Computed properties of AgHfVO5 (C2/c)

The starting structure is a calculated one from the Alexandria database (agm005065283).

How was it computed?
Structure relaxed by PBEsol in our DFT code. Also run on that structure: G0W0@r2SCAN (VASP). Relaxed separately: the machine-learned potential MACE-MPA-0+D3(BJ).

Computing times, on virtual CPUs of a shared AMD EPYC server
Method | k-points | One run
PBEsol (our DFT code) | 5×5×4 | 60 s on 1 CPU
r2SCAN (our DFT code) | 5×5×4 | 73 s on 1 CPU
HISS (our DFT code) | 3×3×2 | 2 min on 1 CPU
HSE06 (VASP) | 3×3×2 | not given
G0W0@r2SCAN (VASP) | 3×3×2 | not given
evGW@r2SCAN (VASP) | 2×2×2 | not given
MACE-MPA-0+D3(BJ) | n/a | under 1 s on 1 CPU
One run is the wall time to compute the 16-atom cell from scratch, at fixed geometry with those k-points, plus any analysis of its bands, orbitals and charges, which differs between methods. Semilocal runs correct the energies, forces and stresses of HISS (our DFT code) and HSE06 (VASP) for a coarse k-mesh, and a single run's time leaves them out.

The G0W0@r2SCAN gap is rough, as its basis and k-mesh aren't fully converged.

Where are the atoms?
{"space_group": "C2/c (No. 15)", "abc_angstrom": [7.764, 8.612, 7.807], "angles": [90, 117.03, 90], "sites": [["O", "4e", 0, 0.0651, 0.75], ["O", "8f", 0.0386, 0.2321, 0.0955], ["O", "8f", 0.299, 0.036, 0.6245], ["V", "4e", 0, 0.3495, 0.25], ["Ag", "4e", 0, 0.6845, 0.25], ["Hf", "4a", 0, 0, 0]]}

What is known of its stability?
At 0 K, PBEsol finds it unstable, with imaginary vibration at the zone centre (down to 44i cm⁻¹).

What does the calculation predict?
Property | Method and value
Band gap (eV) | PBEsol gives 2.01, G0W0@r2SCAN gives 4.08
Formation energy (eV/atom) | PBEsol gives −2.350
Volume per atom (Å³) | PBEsol gives 14.53, MACE-MPA-0+D3(BJ) gives 14.54
Mean electronic permittivity | PBEsol gives 4.98

In PBEsol the gap is indirect; the valence edge is mainly Ag d and O p; the conduction edge is mainly V d. evGW@r2SCAN tends to overestimate gaps. The self-consistent evGW@r2SCAN in the program VASP gives a band gap of 5.06 eV. Local-orbital vdW-DF-cx in the program SIESTA has no result, as it relaxes the parent to another structure.